Crystal record: NdFeO3 (Pm-3m)

This crystal was modelled from NdCoO3 (Pm-3m) by replacing Co by Fe.

The geometry is from PBEsol (VASP, 520 eV cutoff) under symmetry constraints. Single-point runs followed with all-electron PBE (FLEUR). Values from the machine-learned potential SevenNet-0 follow a separate relaxation.

Computing times, on virtual CPUs of a shared server
Method | k-points | One run
PBEsol (VASP) | 11×11×11 | not given
PBE (FLEUR) | 11×11×11 | 27 min on 2 CPUs
SevenNet-0 | n/a | under 1 s on 1 CPU
One run is the wall time to compute the 5-atom cell from scratch, at fixed geometry with those k-points, plus any analysis of its bands, orbitals and charges, which differs between methods.

A machine-learned potential finds that this structure, once disturbed, distorts and gains at least 166 meV per atom. PBEsol often misses the gap of magnetic compounds like this one. PBEsol: Without U the 4f levels lie too near the Fermi level. PBE: The open 4f shell is treated as ordinary bands, which puts it at or too near the Fermi level, so gaps aren't realistic. Bulk NdFeO3 was computed with parallel spins. At its relaxed geometry under PBEsol, the lower of two antiparallel starts ends about 30 meV per magnetic atom lower, so the moment, gap and stability given are not the ground state's.

Property | Method and value
Formation energy (eV/atom) | PBEsol gives −2.386
Spin moment per atom (μB) | PBEsol gives 1.20, PBE gives 0.63
Volume per atom (Å³) | PBEsol gives 10.69, SevenNet-0 gives 12.08
Bulk modulus (GPa) | SevenNet-0 gives 171

It has no band gap in PBEsol, and the states at the Fermi level are mainly Nd f and Fe d.

A sample of this composition has been made, with a cell that fits Pnma (Ma et al., 2011).

At 0 K, SevenNet-0 finds it unstable, with imaginary vibration at the zone centre (down to 147i cm⁻¹).

data_NdFeO3
_symmetry_space_group_name_H-M 'Pm-3m'
_symmetry_Int_Tables_number 221
_cell_length_a 3.767
_cell_length_b 3.767
_cell_length_c 3.767
_cell_angle_alpha 90
_cell_angle_beta 90
_cell_angle_gamma 90
loop_
_atom_site_label
_atom_site_fract_x
_atom_site_fract_y
_atom_site_fract_z
O1 0 0.5 0.5
Fe1 0.5 0.5 0.5
Nd1 0 0 0